Relaxed structures: LaYAl2O6

A uniaxial stress strained LaYAl2O6 along [001]. Positive strain is tensile. Indices refer to the conventional cell of the ordered crystal (Imm2). The atoms and the rest of the lattice relaxed, so that the only stress is the imposed one.

LaYAl2O6 (Imm2), -1.5% uniaxial strain along [001], relaxed in PBEsol (VASP):
{"group": "Imm2", "cell": {"a": 5.295, "b": 7.509, "c": 5.231}, "sites": [["Al", "4d", 0, 0.2503, 0.5003], ["La", "2b", 0, 0.5, 0.9965], ["O", "2a", 0, 0, 0.5847], ["O", "2b", 0, 0.5, 0.4423], ["O", "8e", 0.2407, 0.2106, 0.2399], ["Y", "2a", 0, 0, 0.0162]]}

LaYAl2O6 (Imm2), -3% uniaxial strain along [001], relaxed in PBEsol (VASP):
{"group": "Imm2", "cell": {"a": 5.307, "b": 7.557, "c": 5.151}, "sites": [["Al", "4d", 0, 0.2503, 0.5004], ["La", "2b", 0, 0.5, 0.9951], ["O", "2a", 0, 0, 0.583], ["O", "2b", 0, 0.5, 0.4451], ["O", "8e", 0.2404, 0.2111, 0.2396], ["Y", "2a", 0, 0, 0.0178]]}

LaYAl2O6 (Imm2), -4.5% uniaxial strain along [001], relaxed in PBEsol (VASP):
{"group": "Imm2", "cell": {"a": 5.321, "b": 7.608, "c": 5.071}, "sites": [["Al", "4d", 0, 0.2503, 0.5004], ["La", "2b", 0, 0.5, 0.9938], ["O", "2a", 0, 0, 0.581], ["O", "2b", 0, 0.5, 0.4479], ["O", "8e", 0.2401, 0.2115, 0.2392], ["Y", "2a", 0, 0, 0.0197]]}

LaYAl2O6 (Imm2), -4.5% uniaxial strain along [001], other dimensions held, relaxed in PBEsol (VASP):
{"group": "Imm2", "cell": {"a": 5.284, "b": 7.464, "c": 5.071}, "sites": [["Al", "4d", 0, 0.25, 0.5006], ["La", "2b", 0, 0.5, 0.9954], ["O", "2a", 0, 0, 0.579], ["O", "2b", 0, 0.5, 0.4494], ["O", "8e", 0.2402, 0.2133, 0.2395], ["Y", "2a", 0, 0, 0.0169]]}
